Computed properties of Rh2In3Sn (Fmm2)

This crystal was modelled from RhSn2 (I4/mcm) by replacing 75% of the Sn by In in an ordered pattern.

How was it computed?
The DFT code relaxed the cell in PBEsol, with the DFT code's soft PAW datasets, plane waves to 420 eV, Gaussian smearing of 0.1 eV. A copy was also relaxed with the hybrid HSE06, the machine-learned potential MACE-MPA-0 and r2SCAN.

Computing times, on virtual CPUs of a shared AMD EPYC server
Method | k-points | One run
PBEsol | 8×8×8 | 63 s on 1 CPU
r2SCAN | 8×8×8 | 56 s on 1 CPU
HSE06 | 7×7×7 | 69 s on 6 CPUs
MACE-MPA-0 | n/a | under 1 s on 1 CPU
PBEsol+DMFT (w2dynamics) | 8×8×8 | not given
One run is the wall time to compute the 6-atom cell from scratch, at fixed geometry with those k-points, plus any analysis of its bands, orbitals and charges, which differs between methods. DMFT's k-points and times are for primitive cells, which can have fewer atoms, and one run covers its bands and all the iterations of its loop.

HSE06 tends to make a metal's bands too wide and its moments too large, so a GGA is often nearer to measurement. The density of states is a broadened average over interpolated bands, and can be 20% or more from the value at the Fermi level itself.

Where are the atoms?
The crystal is orthorhombic (Fmm2). Its primitive cell in fractional coordinates:
a, b, c = 5.362, 5.362, 5.321 Å; α, β, γ = 106.54°, 106.54°, 115.78°
Rh 0.2496 0.2504 0
Rh 0.7496 0.7504 0
In 0.6734 0.1748 0.8482
In 0.3252 0.8266 0.1518
In 0.8328 0.6672 0.5
Sn 0.1693 0.3307 0.5

What does the calculation predict?
Property | PBEsol | HSE06 | MACE-MPA-0 | r2SCAN
Formation energy (eV/atom) | −0.381 | −0.508 | −0.367 | −0.401
Volume per atom (Å³) | 19.39 | 19.67 | 20.25 | 19.83
Bulk modulus (GPa) | 111 | n/a | 79 | 102
Density of states within 0.4 eV of E_F (states/eV per atom) | 0.46 | 0.37 | n/a | 0.43
Shear modulus (GPa) | 42 | n/a | 40 | 39
Debye temperature from elasticity (K) | 260 | n/a | 255 | 253

It has no band gap in PBEsol, and the states at the Fermi level are mainly Rh d and In p. It has none in HSE06 either. Dynamical mean-field theory (PBEsol+DMFT in w2dynamics; U = 4.5 eV and J = 0.67 eV on Rh d) describes the paramagnet at 600 K. Such results depend on U and J. The paramagnet is a Fermi liquid. It has a mass enhancement of 1.1 and no large unscreened d moment.

What is known of its stability?
At 0 K, PBEsol finds no imaginary vibration at the zone centre.